Relaxed structures: Cd2ZnS2Se

Films of Cd2ZnS2Se with (010) faces were cut to different thicknesses. Each has the bulk's composition, and bare surfaces. Indices refer to the conventional cell of the ordered crystal (Cm). The in-plane lattice was held at the bulk's, and all atoms relaxed.

Cd2ZnS2Se (Cm), relaxed in LDA (GPAW):
{"group": "Cm", "cell": {"a": 13.324, "b": 3.98, "c": 5.7, "beta": 115.05}, "sites": [["Cd", "2a", 0.1642, 0.5, 0.6821], ["Cd", "2a", 0.3423, 0, 0.3376], ["S", "2a", 0.3427, 0.5, 0.0767], ["S", "2a", 0.4982, 0, 0.7775], ["Se", "2a", 0.1583, 0, 0.3896], ["Zn", "2a", 0.4943, 0.5, 0.9866]]}

The (010) surface of Cd2ZnS2Se (Cm), 4.0 Å film, relaxed in LDA (GPAW):
12
Lattice="12.0703 0.0003 0 -0.0274 5.7 0 0 0 14.9979" pbc="T T F"
Se 4.136 3.977 6.166
S 7.928 3.986 6.404
S 12.022 4.213 6.399
Cd 1.965 3.066 7.137
Zn 6.058 3.038 7.165
Cd 10.034 3.096 7.255
Cd 4.012 0.246 7.743
Zn 0.037 0.188 7.833
Cd 8.014 0.216 7.861
S 1.906 1.136 8.594
S 6.001 1.363 8.599
Se 10.185 1.128 8.832

The (010) surface of Cd2ZnS2Se (Cm), 6.0 Å film, relaxed in LDA (GPAW):
18
Lattice="12.0703 0.0003 0 -0.0274 5.7 0 0 0 16.9958" pbc="T T F"
Se 4.14 4.188 6.239
S 7.873 4.174 6.362
S 0.005 4.373 6.479
Cd 1.986 3.027 6.884
Cd 10.012 3.162 6.864
Zn 6.057 3.05 6.96
S 1.928 1.157 8.498
Se 10.148 1.173 8.498
S 6.012 1.402 8.498
Zn 0.048 5.458 8.498
Cd 4.019 5.502 8.498
Cd 7.921 5.488 8.498
Zn 6.057 3.05 10.036
Cd 1.986 3.027 10.112
Cd 10.012 3.162 10.132
S 0.005 4.373 10.517
S 7.873 4.174 10.634
Se 4.14 4.188 10.757

The (010) surface of Cd2ZnS2Se (Cm), 8.0 Å film, relaxed in LDA (GPAW):
24
Lattice="12.0703 0.0003 0 -0.0274 5.7 0 0 0 18.9937" pbc="T T F"
Se 4.152 4.145 6.186
S 7.868 4.146 6.333
S 0.003 4.394 6.467
Cd 1.989 3.102 7.002
Cd 10.016 3.218 6.969
Zn 6.058 3.084 7.068
Cd 4.016 5.633 8.287
Zn 0.039 5.558 8.401
Cd 7.922 5.562 8.351
S 1.914 1.224 8.564
Se 10.144 1.234 8.563
S 6.026 1.452 8.604
Se 4.095 4.083 10.431
S 7.935 4.074 10.43
S 12.048 4.302 10.39
Cd 1.901 2.712 10.643
Zn 6.088 2.708 10.592
Cd 10.065 2.783 10.706
Zn 0.036 0.234 11.926
Cd 8.037 0.253 11.992
Cd 3.994 0.368 12.025
S 6.052 1.545 12.526
S 1.847 1.295 12.661
Se 10.201 1.295 12.808
